Computed properties of ZrNi3Si8 (C222)

This crystal was derived from ZrTi3Si8 (C222; itself made from TiSi2 by substitution) by replacing Ti by Ni.

We optimised the atoms and lattice with plane-wave PBEsol in VASP, keeping the symmetry.

Computing times, on virtual CPUs of a shared server
Method | k-points | One run
PBEsol (VASP) | 8×8×4 | 4.2 min on 2 CPUs
One run is the wall time to compute the 12-atom cell from scratch, at fixed geometry with those k-points, plus any analysis of its bands, orbitals and charges, which differs between methods.

A machine-learned potential finds that this structure, once disturbed, distorts and gains at least 113 meV per atom. The density of states is a broadened average over interpolated bands, and can be 20% or more from the value at the Fermi level itself. The properties listed below are for a state with no moment on Ni.

The crystal is orthorhombic, C222 (No. 21), with a = 4.755 Å, b = 8.774 Å, c = 7.683 Å. Its sites are Si 4i (0, 0, 0.154), 4k (1/4, 3/4, 0.043), 4k (1/4, 1/4, 0.617), 4j (0, 1/2, 0.317); Ni 4k (1/4, 1/4, 0.293), 2b (0, 1/2, 0); Zr 2d (0, 0, 1/2).

Formation energy (eV/atom): PBEsol gives −0.173
Volume per atom (Å³): PBEsol gives 13.36
Density of states within 0.4 eV of E_F (states/eV per atom): PBEsol gives 0.48

It has no band gap in PBEsol, and the states at the Fermi level are mainly Ni d and Si p. The machine-learned potential SevenNet-l3i5 has no result, as it relaxes the crystal to another structure.